Trigonal LaBiGeN2O2 from first principles

LaBiGeN2O2 was built from LaYCN2O2 (P3m1) by replacing C by Ge, then replacing Y by Lu, then replacing Lu by Bi.

How was it computed?
We optimised the atoms and lattice with plane-wave PBEsol in VASP, keeping the symmetry. We then ran the hybrid HSE06 (VASP) on the result. For comparison we relaxed it with the machine-learned potential MACE-MPA-0.

Computing times, on virtual CPUs of a shared Intel Xeon server
Method | k-points | One run
PBEsol (VASP) | 8×8×3 | 1.9 min on 1 CPU
r2SCAN (VASP) | 8×8×3 | 88 s on 4 CPUs
B3PW91 (VASP) | 4×4×2 | 2.5 min on 6 CPUs
HSE06 (VASP) | 4×4×2 | 2.6 min on 6 CPUs
MACE-MPA-0 | n/a | under 1 s on 1 CPU
One run is the wall time to compute the 7-atom cell from scratch, at fixed geometry with those k-points, plus any analysis of its bands, orbitals and charges, which differs between methods.

Spin-orbit coupling is left out of the properties listed below, though the crystal holds Bi.

Where are the atoms?
{"space_group": "P3m1 (No. 156)", "abc_angstrom": [3.922, 3.922, 9.203], "angles": [90, 90, 120], "sites": [["Ge", "1a", 0, 0, 0.6798], ["N", "1a", 0, 0, 0.4962], ["N", "1a", 0, 0, 0.864], ["O", "1b", 0.3333, 0.6667, 0.2755], ["O", "1c", 0.6667, 0.3333, 0.0928], ["Bi", "1c", 0.6667, 0.3333, 0.3455], ["La", "1b", 0.3333, 0.6667, 0.0143]]}

What is known of its stability?
At 0 K, PBEsol finds no imaginary vibration at the zone centre.

What does the calculation predict?
Property | PBEsol | HSE06 | MACE-MPA-0
Band gap (eV) | 1.19 | 2.01 | n/a
Formation energy (eV/atom) | −0.998 | n/a | −1.047
Volume per atom (Å³) | 17.52 | n/a | 17.96
Mean static permittivity | 22.4 | n/a | n/a

In PBEsol the gap is indirect; the valence edge is mainly O p, N p and Bi s. In GPAW, PBEsol gives a band gap of 1.07 eV and a formation energy of −0.917 eV/atom.